Relaxed structures: LaW17C18

A second La atom was put on W sites at different distances from the first, in La-doped WC. All runs used one cell of 36 atoms, in which the atoms and the lattice relaxed.

LaW17C18 (R3m), relaxed in r2SCAN:
{"group": "R3m", "cell": {"a": 8.849, "c": 17.138}, "sites": [["C", "9b", 0.2126, 0.4252, 0.7567], ["C", "9b", 0.2139, 0.4278, 0.5767], ["C", "9b", 0.2205, 0.1103, 0.5832], ["C", "9b", 0.2216, 0.1108, 0.4157], ["C", "9b", 0.2218, 0.4437, 0.4165], ["C", "9b", 0.222, 0.444, 0.918], ["La", "3a", 0, 0, 0.0012], ["W", "3a", 0, 0, 0.1701], ["W", "3a", 0, 0, 0.3332], ["W", "3a", 0, 0, 0.4993], ["W", "3a", 0, 0, 0.6665], ["W", "3a", 0, 0, 0.8309], ["W", "18c", 0.001, 0.3316, 0.4998], ["W", "18c", 0.0079, 0.3352, 0.3332]]}

LaW17C18 (R3m), relaxed in PBEsol:
{"group": "R3m", "cell": {"a": 8.801, "c": 17.07}, "sites": [["C", "9b", 0.2127, 0.4254, 0.7561], ["C", "9b", 0.2138, 0.4276, 0.5774], ["C", "9b", 0.2204, 0.1102, 0.5831], ["C", "9b", 0.2215, 0.1108, 0.4158], ["C", "9b", 0.222, 0.4441, 0.4167], ["C", "9b", 0.2221, 0.4442, 0.9178], ["La", "3a", 0, 0, 0.0011], ["W", "3a", 0, 0, 0.1695], ["W", "3a", 0, 0, 0.3331], ["W", "3a", 0, 0, 0.4993], ["W", "3a", 0, 0, 0.6666], ["W", "3a", 0, 0, 0.8314], ["W", "18c", 0.0008, 0.3316, 0.4999], ["W", "18c", 0.0073, 0.3349, 0.3332]]}

LaW8C9 (R3m), close pair, relaxed in r2SCAN:
{"group": "R3m", "cell": {"a": 8.986, "c": 17.206}, "sites": [["C", "9b", 0.1988, 0.3977, 0.7491], ["C", "9b", 0.2106, 0.4211, 0.9254], ["C", "9b", 0.2154, 0.4307, 0.5773], ["C", "9b", 0.2187, 0.1093, 0.5819], ["C", "9b", 0.2202, 0.1101, 0.4165], ["C", "9b", 0.2205, 0.1102, 0.7507], ["La", "3a", 0, 0, 0.006], ["La", "3a", 0, 0, 0.168], ["W", "3a", 0, 0, 0.3377], ["W", "3a", 0, 0, 0.499], ["W", "3a", 0, 0, 0.6659], ["W", "3a", 0, 0, 0.8324], ["W", "18c", 0.0093, 0.334, 0.4986], ["W", "18c", 0.0132, 0.3395, 0.3328]]}

LaW8C9 (R3m), close pair, relaxed in PBEsol:
{"group": "R3m", "cell": {"a": 8.925, "c": 17.141}, "sites": [["C", "9b", 0.1989, 0.3977, 0.7494], ["C", "9b", 0.2114, 0.4228, 0.9244], ["C", "9b", 0.2157, 0.4314, 0.578], ["C", "9b", 0.2186, 0.1093, 0.5819], ["C", "9b", 0.22, 0.11, 0.7505], ["C", "9b", 0.2206, 0.1103, 0.4163], ["La", "3a", 0, 0, 0.0064], ["La", "3a", 0, 0, 0.1674], ["W", "3a", 0, 0, 0.3369], ["W", "3a", 0, 0, 0.4989], ["W", "3a", 0, 0, 0.6659], ["W", "3a", 0, 0, 0.8328], ["W", "18c", 0.0086, 0.3337, 0.4989], ["W", "18c", 0.0118, 0.3387, 0.3328]]}

LaW8C9 (Cc), middle pair, relaxed in r2SCAN:
{"group": "Cc", "cell": {"a": 12.697, "b": 8.967, "c": 7.718, "beta": 113.69}, "sites": [["C", "4a", 0.1119, 0.4189, 0.8035], ["C", "4a", 0.1143, 0.2636, 0.2884], ["C", "4a", 0.1197, 0.1033, 0.8211], ["C", "4a", 0.2761, 0.2506, 0.1406], ["C", "4a", 0.2764, 0.4169, 0.6371], ["C", "4a", 0.2923, 0.0816, 0.6471], ["C", "4a", 0.4306, 0.4014, 0.4701], ["C", "4a", 0.4329, 0.2355, 0.9708], ["C", "4a", 0.4463, 0.0817, 0.4735], ["La", "4a", 0.0811, 0.0827, 0.499], ["W", "4a", 0.0835, 0.422, 0.4979], ["W", "4a", 0.0845, 0.2596, 0.0004], ["W", "4a", 0.2485, 0.4176, 0.331], ["W", "4a", 0.252, 0.2547, 0.8372], ["W", "4a", 0.2589, 0.0851, 0.3412], ["W", "4a", 0.4082, 0.4104, 0.1628], ["W", "4a", 0.4143, 0.2437, 0.6605], ["W", "4a", 0.4185, 0.0815, 0.1678]]}

LaW8C9 (Cc), middle pair, relaxed in PBEsol:
{"group": "Cc", "cell": {"a": 12.616, "b": 8.907, "c": 7.687, "beta": 113.83}, "sites": [["C", "4a", 0.0479, 0.1015, 0.1802], ["C", "4a", 0.0531, 0.2638, 0.7108], ["C", "4a", 0.0549, 0.4185, 0.1966], ["C", "4a", 0.2207, 0.4183, 0.0266], ["C", "4a", 0.2329, 0.2646, 0.5296], ["C", "4a", 0.2349, 0.0985, 0.0304], ["C", "4a", 0.375, 0.4183, 0.8518], ["C", "4a", 0.3899, 0.0832, 0.8629], ["C", "4a", 0.3903, 0.2499, 0.3597], ["La", "4a", 0.0854, 0.0833, 0.501], ["W", "4a", 0.0824, 0.2588, 0.9996], ["W", "4a", 0.0831, 0.4218, 0.5019], ["W", "4a", 0.2484, 0.4182, 0.332], ["W", "4a", 0.2521, 0.2557, 0.8388], ["W", "4a", 0.2572, 0.089, 0.3368], ["W", "4a", 0.4092, 0.415, 0.1596], ["W", "4a", 0.4148, 0.2458, 0.6629], ["W", "4a", 0.4178, 0.0825, 0.169]]}

LaW8C9 (R3m), far pair, relaxed in r2SCAN:
{"group": "R3m", "cell": {"a": 8.982, "c": 17.22}, "sites": [["C", "9b", 0.2114, 0.4229, 0.756], ["C", "9b", 0.2116, 0.4231, 0.4223], ["C", "9b", 0.2122, 0.4243, 0.2437], ["C", "9b", 0.2126, 0.4253, 0.5778], ["C", "9b", 0.2193, 0.1097, 0.2506], ["C", "9b", 0.2198, 0.1099, 0.4163], ["La", "3a", 0, 0, 0.0015], ["La", "3a", 0, 0, 0.6665], ["W", "3a", 0, 0, 0.1693], ["W", "3a", 0, 0, 0.3333], ["W", "3a", 0, 0, 0.4972], ["W", "3a", 0, 0, 0.8342], ["W", "18c", 0.0008, 0.3252, 0.3332], ["W", "18c", 0.0018, 0.3349, 0.1665]]}

LaW8C9 (R3m), far pair, relaxed in PBEsol:
{"group": "R3m", "cell": {"a": 8.924, "c": 17.148}, "sites": [["C", "9b", 0.2119, 0.4238, 0.7553], ["C", "9b", 0.2119, 0.4238, 0.4222], ["C", "9b", 0.2125, 0.425, 0.2442], ["C", "9b", 0.2127, 0.4253, 0.5782], ["C", "9b", 0.2195, 0.1098, 0.2505], ["C", "9b", 0.22, 0.11, 0.4164], ["La", "3a", 0, 0, 0.001], ["La", "3a", 0, 0, 0.6667], ["W", "3a", 0, 0, 0.1686], ["W", "3a", 0, 0, 0.3333], ["W", "3a", 0, 0, 0.4977], ["W", "3a", 0, 0, 0.834], ["W", "18c", 0.0008, 0.3265, 0.3332], ["W", "18c", 0.0018, 0.3345, 0.1665]]}
